Relaxed structures: InAlPSb

One point defect at a time was put into InAlPSb: Al vacancy; P vacancy; In vacancy. The perfect cell has 28 atoms. Its lattice was held, and the atoms relaxed.

InAlPSb (R3m), relaxed in r2SCAN (VASP):
{"group": "R3m", "cell": {"a": 4.277, "c": 20.822}, "sites": [["Al", "3a", 0, 0, 0.9927], ["In", "3a", 0, 0, 0.5068], ["P", "3a", 0, 0, 0.8795], ["Sb", "3a", 0, 0, 0.3711]]}

A neutral Al vacancy in InAlPSb (R3m), 28-atom cell, relaxed in r2SCAN (VASP):
{"group": "R3", "cell": {"a": 11.316, "c": 20.822}, "sites": [["Al", "9b", 0.0586, 0.8105, 0.6739], ["Al", "9b", 0.1429, 0.4198, 0.008], ["In", "3a", 0, 0, 0.4919], ["In", "9b", 0.0453, 0.8158, 0.1588], ["In", "9b", 0.1443, 0.4297, 0.4942], ["P", "3a", 0, 0, 0.113], ["P", "9b", 0.0492, 0.8088, 0.787], ["P", "9b", 0.1422, 0.4268, 0.1213], ["Sb", "3a", 0, 0, 0.6286], ["Sb", "9b", 0.055, 0.8121, 0.2957], ["Sb", "9b", 0.1696, 0.4654, 0.6309]]}

A neutral Al vacancy in InAlPSb (R3m), 28-atom cell, relaxed in PBE (VASP):
{"group": "R3", "cell": {"a": 11.417, "c": 20.996}, "sites": [["Al", "9b", 0.0563, 0.247, 0.6584], ["Al", "9b", 0.1439, 0.7257, 0.9928], ["In", "3a", 0, 0, 0.508], ["In", "9b", 0.0476, 0.2366, 0.1724], ["In", "9b", 0.1498, 0.7118, 0.5082], ["P", "3a", 0, 0, 0.8894], ["P", "9b", 0.0487, 0.2401, 0.5453], ["P", "9b", 0.1419, 0.7157, 0.8798], ["Sb", "3a", 0, 0, 0.3711], ["Sb", "9b", 0.0371, 0.1995, 0.0352], ["Sb", "9b", 0.1454, 0.7214, 0.3708]]}

A neutral P vacancy in InAlPSb (R3m), 28-atom cell, spin-polarized, relaxed in r2SCAN (VASP):
{"group": "R3", "cell": {"a": 11.316, "c": 20.822}, "sites": [["Al", "3a", 0, 0, 0.8911], ["Al", "9b", 0.0472, 0.8085, 0.5292], ["Al", "9b", 0.1415, 0.4287, 0.8641], ["In", "3a", 0, 0, 0.3493], ["In", "9b", 0.0457, 0.819, 0.0097], ["In", "9b", 0.1455, 0.4326, 0.3524], ["P", "9b", 0.0468, 0.8086, 0.6428], ["P", "9b", 0.1397, 0.4274, 0.9778], ["Sb", "3a", 0, 0, 0.4845], ["Sb", "9b", 0.0465, 0.8117, 0.1486], ["Sb", "9b", 0.151, 0.4387, 0.491]]}

A neutral P vacancy in InAlPSb (R3m), 28-atom cell, spin-polarized, relaxed in PBE (VASP):
{"group": "R3", "cell": {"a": 11.417, "c": 20.996}, "sites": [["Al", "3a", 0, 0, 0.5382], ["Al", "9b", 0.0462, 0.238, 0.2308], ["Al", "9b", 0.1419, 0.714, 0.5659], ["In", "3a", 0, 0, 0.0793], ["In", "9b", 0.0463, 0.234, 0.7433], ["In", "9b", 0.1532, 0.7123, 0.0856], ["P", "9b", 0.0456, 0.2393, 0.1174], ["P", "9b", 0.1418, 0.7137, 0.4526], ["Sb", "3a", 0, 0, 0.9438], ["Sb", "9b", 0.0455, 0.228, 0.6042], ["Sb", "9b", 0.1451, 0.7133, 0.9461]]}

A neutral In vacancy in InAlPSb (R3m), 28-atom cell, spin-polarized, relaxed in r2SCAN (VASP):
{"group": "R3", "cell": {"a": 11.316, "c": 20.822}, "sites": [["Al", "3a", 0, 0, 0.2947], ["Al", "9b", 0.0477, 0.8077, 0.9591], ["Al", "9b", 0.1437, 0.4308, 0.2984], ["In", "9b", 0.0524, 0.8103, 0.443], ["In", "9b", 0.1363, 0.4251, 0.7762], ["P", "3a", 0, 0, 0.407], ["P", "9b", 0.0442, 0.808, 0.0724], ["P", "9b", 0.1476, 0.4348, 0.4098], ["Sb", "3a", 0, 0, 0.9122], ["Sb", "9b", 0.0457, 0.8105, 0.5801], ["Sb", "9b", 0.1413, 0.4297, 0.9134]]}

A neutral In vacancy in InAlPSb (R3m), 28-atom cell, spin-polarized, relaxed in PBE (VASP):
{"group": "R3", "cell": {"a": 11.417, "c": 20.996}, "sites": [["Al", "3a", 0, 0, 0.8478], ["Al", "9b", 0.0468, 0.2366, 0.5098], ["Al", "9b", 0.1417, 0.7135, 0.8504], ["In", "9b", 0.0437, 0.2418, 0.0341], ["In", "9b", 0.1444, 0.7207, 0.3671], ["P", "3a", 0, 0, 0.736], ["P", "9b", 0.045, 0.2279, 0.3986], ["P", "9b", 0.1409, 0.7105, 0.7373], ["Sb", "3a", 0, 0, 0.2335], ["Sb", "9b", 0.0451, 0.2372, 0.8964], ["Sb", "9b", 0.1443, 0.7126, 0.2292]]}
